Relaxed structures: FeCoNi2B4

A uniaxial stress strained FeCoNi2B4 along [100]. Positive strain is tensile. Indices refer to the conventional cell of the ordered crystal (Pm). The atoms and the rest of the lattice relaxed, so that the only stress is the imposed one.

FeCoNi2B4 (Pm), relaxed in PBE (VASP):
{"group": "Pm", "cell": {"a": 3.926, "b": 2.999, "c": 5.385, "beta": 91.07}, "sites": [["B", "1a", 0.1233, 0, 0.9698], ["B", "1a", 0.3859, 0, 0.4654], ["B", "1b", 0.6152, 0.5, 0.5379], ["B", "1b", 0.8764, 0.5, 0.027], ["Co", "1b", 0.3776, 0.5, 0.1822], ["Fe", "1a", 0.6218, 0, 0.8195], ["Ni", "1a", 0.8816, 0, 0.323], ["Ni", "1b", 0.1181, 0.5, 0.6752]]}

FeCoNi2B4 (Pm), -1.2% uniaxial strain along [100], relaxed in PBE (VASP):
{"group": "Pm", "cell": {"a": 3.879, "b": 3.008, "c": 5.411, "beta": 90.98}, "sites": [["B", "1a", 0.1238, 0, 0.97], ["B", "1a", 0.3855, 0, 0.4659], ["B", "1b", 0.6155, 0.5, 0.5376], ["B", "1b", 0.8759, 0.5, 0.0267], ["Co", "1b", 0.3786, 0.5, 0.1825], ["Fe", "1a", 0.6209, 0, 0.819], ["Ni", "1a", 0.8823, 0, 0.323], ["Ni", "1b", 0.1174, 0.5, 0.6753]]}

FeCoNi2B4 (Pm), -2.4% uniaxial strain along [100], relaxed in PBE (VASP):
{"group": "Pm", "cell": {"a": 3.832, "b": 3.017, "c": 5.439, "beta": 90.9}, "sites": [["B", "1a", 0.1243, 0, 0.9705], ["B", "1a", 0.3851, 0, 0.4665], ["B", "1b", 0.6157, 0.5, 0.5371], ["B", "1b", 0.8755, 0.5, 0.0262], ["Co", "1b", 0.3794, 0.5, 0.1827], ["Fe", "1a", 0.6202, 0, 0.8186], ["Ni", "1a", 0.8829, 0, 0.3229], ["Ni", "1b", 0.1169, 0.5, 0.6754]]}

FeCoNi2B4 (Pm), -3.6% uniaxial strain along [100], relaxed in PBE (VASP):
{"group": "Pm", "cell": {"a": 3.785, "b": 3.027, "c": 5.467, "beta": 90.82}, "sites": [["B", "1a", 0.1246, 0, 0.9712], ["B", "1a", 0.3847, 0, 0.4673], ["B", "1b", 0.6159, 0.5, 0.5364], ["B", "1b", 0.8752, 0.5, 0.0256], ["Co", "1b", 0.3801, 0.5, 0.1828], ["Fe", "1a", 0.6196, 0, 0.8183], ["Ni", "1a", 0.8833, 0, 0.3228], ["Ni", "1b", 0.1166, 0.5, 0.6756]]}

FeCoNi2B4 (Pm), -3.6% uniaxial strain along [100], other dimensions held, relaxed in PBE (VASP):
{"group": "Pm", "cell": {"a": 3.785, "b": 2.999, "c": 5.385, "beta": 91.03}, "sites": [["B", "1a", 0.1253, 0, 0.9705], ["B", "1a", 0.384, 0, 0.4664], ["B", "1b", 0.6167, 0.5, 0.5369], ["B", "1b", 0.8747, 0.5, 0.0266], ["Co", "1b", 0.3795, 0.5, 0.1825], ["Fe", "1a", 0.6202, 0, 0.8187], ["Ni", "1a", 0.8825, 0, 0.3227], ["Ni", "1b", 0.1172, 0.5, 0.6757]]}
